Trigonal W2CoCuAl4 from first principles

This crystal was built from Ti2CoCuAl4 (R-3m; itself made from RuNiAl2 by substitution) by replacing Ti by W.

r2SCAN: meta-GGA DFT (VASP), gave the structure
HSE06: hybrid DFT (VASP), at the r2SCAN geometry
PBEsol: plane-wave DFT (VASP), relaxed for itself
SevenNet-0: machine-learned potential, relaxed for itself

Computing times, on virtual CPUs of a shared Intel Xeon server
Method | k-points | One run
r2SCAN (VASP) | 10×10×10 | not given
r2SCAN (GPAW) | 10×10×10 | 16 min on 8 CPUs
PBEsol (VASP) | 10×10×10 | not given
OFR2 (VASP) | 10×10×10 | not given
revTPSS (VASP) | 10×10×10 | not given
HSE06 (VASP) | 8×8×8 | not given
SevenNet-0 | n/a | under 1 s on 1 CPU
PBEsol+DMFT (w2dynamics) | 10×10×10 | not given
One run is the wall time to compute the 8-atom cell from scratch, at fixed geometry with those k-points, plus any analysis of its bands, orbitals and charges, which differs between methods. HSE06 (VASP) takes its exact exchange from every second k-point along each axis. DMFT's k-points and times are for primitive cells, which can have fewer atoms, and one run covers its bands and all the iterations of its loop.

The properties listed below are for a state with no moment on Co. HSE06 tends to make a metal's bands too wide and its moments too large, so a GGA is often nearer to measurement. The density of states is a broadened average over interpolated bands, and can be 20% or more from the value at the Fermi level itself.

The crystal is trigonal (R-3m). Its primitive cell in POSCAR format:
W2CoCuAl4
1.0
-1.2712 3.5176 -2.1594
1.2712 -3.5176 -2.1594
-5.9736 -3.4844 2.1594
Al W Co Cu
4 2 1 1
Direct
0.7399 0.3699 0.1098
0.2298 0.1149 0.3446
0.7702 0.8851 0.6554
0.2601 0.6301 0.8902
0.5171 0.7586 0.2757
0.4829 0.2414 0.7243
0 0 0
0 0.5 0.5

Formation energy (eV/atom): r2SCAN gives 0.099, PBEsol gives 0.092, SevenNet-0 gives −0.087
Volume per atom (Å³): r2SCAN gives 13.74, PBEsol gives 13.68, SevenNet-0 gives 14.23
Density of states at E_F (states/eV per atom): r2SCAN gives 0.61, HSE06 gives 0.39, PBEsol gives 0.77

It has no band gap in r2SCAN, and the states at the Fermi level are mainly W d. It has none in HSE06 either. The force field EAM disagrees on the volume per atom, giving 15.51 Å³. Dynamical mean-field theory (PBEsol+DMFT in w2dynamics; U = 7.3 eV and J = 0.88 eV on Co d) describes the paramagnet at 600 K. Such results depend on U and J. The paramagnet is a Fermi liquid. It has a mass enhancement of 1.1 and no large unscreened d moment.

At 0 K, SevenNet-0 finds it unstable, with imaginary vibration at the zone centre (down to 76i cm⁻¹). In r2SCAN it is unstable against its elements.